SrVCr2O7 (Pmmn)

The starting structure is that of SrV3O7 (Pmmn), with the V on one of its sites replaced by Cr.

VASP relaxed the atoms and the lattice in PBE+U, with PBE PAW potentials (O, V_pv, Cr_pv, Sr_sv), a 520 eV cutoff, Gaussian smearing of 0.05 eV, U = 3.25 eV on V d, U = 3.7 eV on Cr d and 4×2×4 k-points along the computed cell's own vectors. r2SCAN was run once at that geometry, with no U, from the same starting spins. Its potential for Cr has the 3p shell in the core. The spins are collinear and spin–orbit coupling is left out, so no moment has an orbital part. An atom's moment is the part within a sphere round it, so the atoms' moments needn't add up to the cell's. In a test, such moments on V to Ni lay typically 0.2 to 0.4 μB from measured ordered moments. In a test, a search of spin orders like the one below ended with antiparallel spins for three in four known antiferromagnets, and with parallel ones for seven in eight ferromagnets.

Computing times, on virtual CPUs of a shared server
Method | k-points | Work | Runs | Total CPU time
PBE+U (VASP) | 4×2×4 | 1 cell of 22 atoms, relaxed | 8 | 6.5 h
r2SCAN (VASP) | 4×2×4 | 1 cell of 22 atoms, fixed geometry | 1 | 82 min
A total includes any relaxation, mostly from another method's geometry, and further runs for band edges, spin states, other properties or references, whose cells and meshes can differ.

A machine-learned potential finds that the relaxed structure, once disturbed, distorts and gains about 10 meV per atom or more. The PBE+U formation energy is against the pure elements, each relaxed by the same method but with no U on V or Cr. It includes the fitted corrections of Wang et al. (2021) that the Materials Project uses: −0.687 eV for each O, −1.700 eV for each V and −1.999 eV for each Cr. In a test on known compounds, such values lay typically 0.05 eV per atom from measured enthalpies, and over 0.18 in one case of ten. It doesn't show whether the crystal is stable against other compounds.

The crystal is orthorhombic, Pmmn (No. 59, origin choice 1), with a = 5.415 Å, b = 10.606 Å, c = 5.504 Å. These and the sites are of the conventional cell, and the computed one has 22 atoms.

Element | Site | Position | Spin moment in PBE+U (μB) | Spin moment in r2SCAN (μB)
O | 2b | 0, 1/2, 0.3865 | −0.11 | −0.12
O | 4e | 0, 0.1941, 0.6072 | −0.12 | −0.12
O | 8g | 0.2630, 0.1301, 0.0446 | −0.03 | −0.02
V | 2b | 0, 1/2, 0.0851 | 1.12 | 1.11
Cr | 4e | 0, 0.2340, 0.9003 | 2.12 | 2.07
Sr | 2a | 0, 0, 0.3681 | 0.01 | 0.01

Property | Method and value
Net spin moment of the 22-atom cell | PBE+U gives 10.00 μB, r2SCAN gives 9.99 μB
Formation energy | PBE+U gives −2.333 eV/atom
Volume | PBE+U gives 14.37 Å³ per atom

In PBE+U the state given has parallel spins, and a gap at the computed k-points. Its spins started with sizes of 3 μB on V and 4 μB on Cr. The crystal was first relaxed from a start with parallel spins, and two other patterns of signs were then tried at that geometry. The first state is the one given. The nearest other had antiparallel spins that don't cancel, with a net moment of 6.01 μB for this cell, and lay 2 meV per atom of Cr or V above it. So small a difference leaves the true order open. The relaxation kept the symmetry of the atoms and their starting spins. Any distortions of under 0.02 Å were then averaged out.